Computed properties of Mo2SSe2Te (P-3m1)

The starting structure is that of MoS2 (P6_3/mmc), with 1/2 of the S replaced by Se and 1/4 of the S replaced by Te in one ordered arrangement.

How was it computed?
We optimised the atoms and lattice with plane-wave PBE+D3(BJ) in VASP, keeping the symmetry.

Computing times, on virtual CPUs of a shared server
Method | k-points | One run
PBE+D3(BJ) (VASP) | 12×12×1 | 2.7 min on 2 CPUs
One run is the wall time to compute the 12-atom cell from scratch, at fixed geometry with those k-points, plus any analysis of its bands, orbitals and charges, which differs between methods.

Spin-orbit coupling is left out of the properties listed below, though the crystal holds Te. The formation energy's elemental references include the S8 molecule.

Where are the atoms?
The crystal is trigonal, P-3m1 (No. 164), with a = 3.296 Å, c = 25.645 Å. Its sites are S 2d (1/3, 2/3, 0.4434); Se 2d (2/3, 1/3, 0.0583), 2d (1/3, 2/3, 0.3192); Mo 2d (1/3, 2/3, 0.1229), 2d (2/3, 1/3, 0.3848); Te 2d (2/3, 1/3, 0.1975).

What does the calculation predict?
Method | Band gap (eV) | Formation energy (eV/atom) | Volume per atom (Å³) | Harmonic-mean hole mass (m_e)
PBE+D3(BJ) | 0.40 | −0.623 | 20.11 | 2.13

In PBE+D3(BJ) the gap is indirect; the valence edge is mainly Mo d and Se p; the conduction edge is mainly Mo d.